Relaxed structures: ScAlN2

Films of ScAlN2 with (001) faces were cut to different thicknesses. Each has the bulk's composition, and bare surfaces. The in-plane lattice was held at the bulk's, and all atoms relaxed.

The (001) surface of ScAlN2 (I41/amd), 4.2 Å film, relaxed in PBEsol (VASP):
8
Lattice="4.355 0 0 0 4.355 0 0 0 15.2773" pbc="T T F"
Sc 2.177 0 6.522
N 0 0 6.606
N 2.177 2.177 6.586
Al 0 2.177 6.746
Al 0 0 8.531
N 2.177 0 8.691
N 0 2.177 8.671
Sc 2.177 2.177 8.755

The (001) surface of ScAlN2 (I41/amd), 6.3 Å film, relaxed in PBEsol (VASP):
12
Lattice="4.355 0 0 0 4.355 0 0 0 17.3645" pbc="T T F"
Sc 2.177 0 6.508
N 2.177 2.177 6.504
N 0 0 6.684
Al 0 2.177 6.737
Al 0 0 8.682
N 2.177 0 8.703
N 0 2.177 8.662
Sc 2.177 2.177 8.682
Al 2.177 0 10.628
N 0 0 10.68
Sc 0 2.177 10.856
N 2.177 2.177 10.86

The (001) surface of ScAlN2 (I41/amd), 8.3 Å film, relaxed in PBEsol (VASP):
16
Lattice="4.355 0 0 0 4.355 0 0 0 19.4517" pbc="T T F"
Sc 2.177 0 6.52
N 2.177 2.177 6.495
N 0 0 6.679
Al 0 2.177 6.707
N 0 2.177 8.618
Al 0 0 8.683
N 2.177 0 8.742
Sc 2.177 2.177 8.669
N 0 0 10.71
Al 2.177 0 10.769
Sc 0 2.177 10.783
N 2.177 2.177 10.834
Al 2.177 2.177 12.745
N 2.177 0 12.772
Sc 0 0 12.931
N 0 2.177 12.957
